Relaxed structures: TaMo2N3

Films of TaMo2N3 with (10-10) faces were cut to different thicknesses. Each has the bulk's composition, and bare surfaces. Indices refer to the conventional cell of the ordered crystal (P-31m). On the hexagonal axes of the simpler crystal in which Mo and Ta aren't told apart, (10-10) is of the type {11-20}. The in-plane lattice was held at the bulk's, and all atoms relaxed.

The (10-10) surface of TaMo2N3 (P-31m), 4.3 Å film, relaxed in r2SCAN:
12
Lattice="4.9773 0 0 0 5.7268 0 0 0 15.8845" pbc="T T F"
N 1.533 1.424 6.588
Ta 0 2.863 6.64
N 3.444 4.303 6.588
Mo 0 0 6.715
Mo 2.489 0 7.942
N 4.081 1.431 7.942
Mo 2.489 2.863 7.942
N 0.896 4.296 7.942
Mo 0 0 9.17
Ta 0 2.863 9.245
N 1.533 1.424 9.296
N 3.444 4.303 9.296

The (10-10) surface of TaMo2N3 (P-31m), 4.3 Å film, relaxed in PBEsol:
12
Lattice="4.9465 0 0 0 5.6985 0 0 0 15.8845" pbc="T T F"
N 1.528 1.41 6.605
Ta 0 2.849 6.621
N 3.419 4.288 6.605
Mo 0 0 6.709
Mo 2.473 0 7.942
N 4.071 1.433 7.942
Mo 2.473 2.849 7.942
N 0.875 4.266 7.942
Mo 0 0 9.176
N 1.528 1.41 9.279
Ta 0 2.849 9.264
N 3.419 4.288 9.279

The (10-10) surface of TaMo2N3 (P-31m), 8.6 Å film, relaxed in r2SCAN:
24
Lattice="4.9773 0 0 0 5.7268 0 0 0 20.1681" pbc="T T F"
N 1.546 1.427 6.574
Ta 0 2.863 6.626
N 3.431 4.3 6.574
Mo 0 0 6.774
Mo 2.489 0 7.727
N 4.124 1.465 7.893
Mo 2.489 2.863 7.888
N 0.853 4.261 7.893
Mo 0 0 9.4
N 1.667 1.437 9.384
Ta 0 2.863 9.351
N 3.31 4.289 9.384
Mo 2.489 0 10.768
N 4.156 1.437 10.784
Ta 2.489 2.863 10.817
N 0.821 4.289 10.784
N 1.635 1.465 12.275
Mo 0 2.863 12.28
N 3.342 4.261 12.275
Mo 0 0 12.441
Mo 2.489 0 13.394
Ta 2.489 2.863 13.542
N 4.035 1.427 13.594
N 0.943 4.3 13.594

The (10-10) surface of TaMo2N3 (P-31m), 8.6 Å film, relaxed in PBEsol:
24
Lattice="4.9465 0 0 0 5.6985 0 0 0 20.1681" pbc="T T F"
N 1.538 1.414 6.608
Ta 0 2.849 6.636
N 3.408 4.285 6.608
Mo 0 0 6.783
Mo 2.473 0 7.779
N 4.1 1.454 7.913
Mo 2.473 2.849 7.899
N 0.846 4.244 7.913
Mo 0 0 9.405
N 1.657 1.42 9.379
Ta 0 2.849 9.368
N 3.289 4.278 9.379
Mo 2.473 0 10.763
N 4.13 1.42 10.789
Ta 2.473 2.849 10.8
N 0.816 4.278 10.789
N 1.627 1.454 12.255
Mo 0 2.849 12.269
N 3.319 4.244 12.255
Mo 0 0 12.389
Mo 2.473 0 13.385
Ta 2.473 2.849 13.532
N 4.012 1.414 13.56
N 0.935 4.285 13.56

The (10-10) surface of TaMo2N3 (P-31m), 12.9 Å film, relaxed in r2SCAN:
36
Lattice="4.9773 0 0 0 5.7268 0 0 0 24.4517" pbc="T T F"
N 1.55 1.427 6.577
Ta 0 2.863 6.6
N 3.427 4.3 6.577
Mo 0 0 6.751
Mo 2.489 0 7.748
N 4.131 1.476 7.861
Mo 2.489 2.863 7.916
N 0.846 4.251 7.861
Ta 0 2.863 9.342
Mo 0 0 9.367
N 1.657 1.426 9.374
N 3.32 4.301 9.374
Mo 2.489 0 10.823
N 4.141 1.423 10.755
Ta 2.489 2.863 10.779
N 0.836 4.304 10.755
Mo 0 0 12.226
N 1.674 1.444 12.226
Mo 0 2.863 12.226
N 3.303 4.282 12.226
Mo 2.489 0 13.628
N 4.141 1.423 13.697
Ta 2.489 2.863 13.672
N 0.836 4.304 13.697
Mo 0 0 15.085
N 1.657 1.426 15.077
Ta 0 2.863 15.11
N 3.32 4.301 15.077
Mo 2.489 2.863 16.535
N 4.131 1.476 16.591
N 0.846 4.251 16.591
Mo 2.489 0 16.703
Mo 0 0 17.701
N 1.55 1.427 17.874
Ta 0 2.863 17.851
N 3.427 4.3 17.874

The (10-10) surface of TaMo2N3 (P-31m), 12.9 Å film, relaxed in PBEsol:
36
Lattice="4.9465 0 0 0 5.6985 0 0 0 24.4517" pbc="T T F"
N 1.542 1.412 6.622
Ta 0 2.849 6.622
N 3.404 4.286 6.622
Mo 0 0 6.772
Mo 2.473 0 7.823
N 4.107 1.46 7.895
Mo 2.473 2.849 7.917
N 0.839 4.238 7.895
Mo 0 0 9.39
N 1.65 1.419 9.381
Ta 0 2.849 9.369
N 3.297 4.279 9.381
Mo 2.473 0 10.81
N 4.119 1.411 10.773
Ta 2.473 2.849 10.796
N 0.827 4.288 10.773
Mo 0 0 12.226
N 1.657 1.423 12.226
Mo 0 2.849 12.226
N 3.29 4.275 12.226
Mo 2.473 0 13.641
N 4.119 1.411 13.679
Ta 2.473 2.849 13.656
N 0.827 4.288 13.679
Mo 0 0 15.062
N 1.65 1.419 15.071
Ta 0 2.849 15.082
N 3.297 4.279 15.071
Mo 2.473 2.849 16.535
Mo 2.473 0 16.628
N 4.107 1.46 16.556
N 0.839 4.238 16.556
Mo 0 0 17.679
N 1.542 1.412 17.83
Ta 0 2.849 17.829
N 3.404 4.286 17.83
